Relaxed structures: Ti4TaCo5

Films of Ti4TaCo5 were cut with (110) or (101) faces. Each has the bulk's composition, and bare surfaces. Indices refer to the conventional cell of the ordered crystal (P4/mmm). On the cubic axes of the simpler crystal in which Ti and Ta aren't told apart, (110) is of the type {110} and (101) is of the type {510}. The in-plane lattice was held at the bulk's, and all atoms relaxed.

The (110) surface of Ti4TaCo5 (P4/mmm), 8.2 Å film, spin-polarized, relaxed in r2SCAN (doubtful):
40
Lattice="15.0111 0 0 0 4.2536 0 0 0 19.1321" pbc="T T F"
Ta 0 2.127 6.335
Ti 3.024 2.127 6.313
Ti 11.987 2.127 6.313
Ti 6.01 2.127 6.352
Ti 9.001 2.127 6.352
Co 1.52 0 6.578
Co 4.519 0 6.616
Co 7.506 0 6.627
Co 10.492 0 6.616
Co 13.491 0 6.578
Co 1.549 2.127 8.44
Co 13.462 2.127 8.44
Ta 0 0 8.503
Ti 3.047 0 8.491
Ti 6.015 0 8.5
Ti 8.996 0 8.5
Ti 11.965 0 8.491
Co 4.52 2.127 8.469
Co 7.506 2.127 8.477
Co 10.491 2.127 8.469
Ta 0 2.127 10.629
Ti 3.047 2.127 10.641
Ti 6.015 2.127 10.632
Ti 8.996 2.127 10.632
Ti 11.965 2.127 10.641
Co 1.549 0 10.692
Co 4.52 0 10.663
Co 7.506 0 10.655
Co 10.491 0 10.663
Co 13.462 0 10.692
Co 4.519 2.127 12.516
Co 7.506 2.127 12.505
Co 10.492 2.127 12.516
Co 1.52 2.127 12.554
Co 13.491 2.127 12.554
Ta 0 0 12.797
Ti 3.024 0 12.819
Ti 6.01 0 12.78
Ti 9.001 0 12.78
Ti 11.987 0 12.819

The (110) surface of Ti4TaCo5 (P4/mmm), 8.2 Å film, spin-polarized, relaxed in PBEsol:
40
Lattice="15.3522 0 0 0 4.0893 0 0 0 19.1321" pbc="T T F"
Ti 3.112 2.045 6.373
Ti 6.158 2.045 6.369
Ti 9.194 2.045 6.369
Ti 12.24 2.045 6.373
Co 1.664 0 6.745
Co 4.684 0 6.671
Co 7.676 0 6.687
Co 10.668 0 6.671
Co 13.689 0 6.745
Ta 0 2.045 6.752
Ti 3.211 0 8.506
Ti 6.184 0 8.508
Ti 9.168 0 8.508
Ti 12.141 0 8.506
Co 1.882 2.045 8.532
Co 4.725 2.045 8.487
Co 7.676 2.045 8.495
Co 10.627 2.045 8.487
Co 13.47 2.045 8.532
Ta 0 0 8.68
Ta 0 2.045 10.452
Co 1.882 0 10.6
Co 4.725 0 10.645
Co 7.676 0 10.637
Co 10.627 0 10.645
Co 13.47 0 10.6
Ti 3.211 2.045 10.626
Ti 6.184 2.045 10.624
Ti 9.168 2.045 10.624
Ti 12.141 2.045 10.626
Ta 0 0 12.38
Co 1.664 2.045 12.387
Co 7.676 2.045 12.445
Co 13.689 2.045 12.387
Co 4.684 2.045 12.461
Co 10.668 2.045 12.461
Ti 3.112 0 12.759
Ti 6.158 0 12.763
Ti 9.194 0 12.763
Ti 12.24 0 12.759

The (101) surface of Ti4TaCo5 (P4/mmm), 11.4 Å film, spin-polarized, relaxed in r2SCAN:
40
Lattice="15.3085 0 0 0 3.0078 0 0 0 23.8086" pbc="T T F"
Ti 8.953 0 6.535
Co 1.313 1.504 6.492
Ti 11.932 0 6.887
Co 4.305 1.504 7.065
Ta 14.826 0 7.418
Co 7.394 1.504 7.658
Ti 2.548 0 7.983
Co 10.156 1.504 8.134
Ti 5.486 0 8.563
Co 13.008 1.504 8.693
Co 0.748 1.504 9.233
Ti 8.384 0 9.353
Co 3.716 1.504 9.841
Ti 11.302 0 9.88
Ta 14.275 0 10.424
Co 6.632 1.504 10.471
Ti 1.964 0 10.964
Co 9.575 1.504 11.092
Ti 4.887 0 11.548
Co 12.451 1.504 11.624
Co 0.235 1.504 12.185
Ti 7.799 0 12.261
Co 3.111 1.504 12.716
Ti 10.722 0 12.845
Co 6.054 1.504 13.338
Ta 13.719 0 13.384
Ti 1.384 0 13.929
Co 8.97 1.504 13.968
Ti 4.302 0 14.456
Co 11.938 1.504 14.575
Co 14.986 1.504 15.116
Ti 7.2 0 15.246
Co 2.53 1.504 15.675
Ti 10.138 0 15.825
Co 5.292 1.504 16.151
Ta 13.169 0 16.391
Co 8.381 1.504 16.744
Ti 0.754 0 16.922
Ti 3.733 0 17.274
Co 11.373 1.504 17.317

The (101) surface of Ti4TaCo5 (P4/mmm), 11.4 Å film, spin-polarized, relaxed in PBEsol:
40
Lattice="15.6221 0 0 0 2.8916 0 0 0 23.8086" pbc="T T F"
Ti 8.953 0 6.572
Co 1.142 1.446 6.793
Ti 12.023 0 7.086
Co 4.344 1.446 7.192
Co 7.541 1.446 7.766
Ta 15.075 0 7.88
Ti 2.592 0 8.057
Co 10.26 1.446 8.148
Ti 5.593 0 8.554
Co 12.989 1.446 8.715
Ti 8.505 0 9.409
Co 0.959 1.446 9.438
Ti 11.427 0 9.937
Co 3.836 1.446 9.852
Co 6.749 1.446 10.496
Ta 14.524 0 10.576
Ti 2.093 0 10.996
Co 9.677 1.446 11.111
Ti 5.026 0 11.525
Co 12.46 1.446 11.599
Co 0.486 1.446 12.21
Ti 7.92 0 12.284
Co 3.269 1.446 12.698
Ti 10.853 0 12.812
Ta 14.044 0 13.232
Co 6.197 1.446 13.312
Ti 1.519 0 13.872
Co 9.11 1.446 13.957
Ti 4.441 0 14.4
Co 11.987 1.446 14.37
Co 15.58 1.446 15.094
Ti 7.353 0 15.254
Co 2.687 1.446 15.661
Ti 10.354 0 15.752
Ta 13.493 0 15.929
Co 5.405 1.446 16.043
Co 8.602 1.446 16.617
Ti 0.923 0 16.723
Co 11.804 1.446 17.016
Ti 3.993 0 17.236
